Crystal record: Sn2Pb5Si (Pmm2)

Sn2Pb5Si was derived from Sn2Ge5Si (Pmm2; itself made from Ge by substitution) by replacing Ge by Pb.

How was it computed?
r2SCAN: meta-GGA DFT (VASP), gave the structure
PBEsol: plane-wave DFT (VASP), relaxed for itself
PET-OMat-S: machine-learned potential, relaxed for itself

Computing times, on virtual CPUs of a shared AMD EPYC server
Method | k-points | One run
r2SCAN (VASP) | 7×7×3 | not given
r2SCAN (GPAW) | 7×7×3 | 6.6 min on 8 CPUs
PBEsol (VASP) | 7×7×3 | not given
r2SCAN+rVV10 (VASP) | 7×7×3 | not given
MGGAC (VASP) | 7×7×3 | not given
HSE06 (VASP) | 4×4×2 | not given
PET-OMat-S | n/a | under 1 s on 1 CPU
One run is the wall time to compute the 8-atom cell from scratch, at fixed geometry with those k-points, plus any analysis of its bands, orbitals and charges, which differs between methods.

A machine-learned potential finds that this structure, once disturbed, distorts and gains at least 107 meV per atom. The density of states is a broadened average over interpolated bands, and can be 20% or more from the value at the Fermi level itself.

Where are the atoms?
The crystal is orthorhombic (Pmm2). Its primitive cell in extended XYZ format, in Å:
8
Lattice="4.6982 0 0 0 4.613 0 0 0 13.7132" pbc="T T T"
Si 0 2.306 12.014
Pb 2.349 0 1.441
Pb 2.349 2.306 3.323
Pb 0 2.306 5.144
Pb 0 0 7.057
Pb 2.349 2.306 10.548
Sn 0 0 13.411
Sn 2.349 0 8.771

What does the calculation predict?
Method | Formation energy (eV/atom) | Volume per atom (Å³) | Density of states at E_F (states/eV per atom)
r2SCAN | 0.219 | 37.15 | 0.21
PBEsol | 0.296 | 36.52 | 0.23
PET-OMat-S | 0.277 | 38.38 | n/a

It has no band gap in r2SCAN.

What is known of its stability?
At 0 K, PET-OMat-S finds a vibration that is very soft or unstable. In r2SCAN it is unstable against its elements.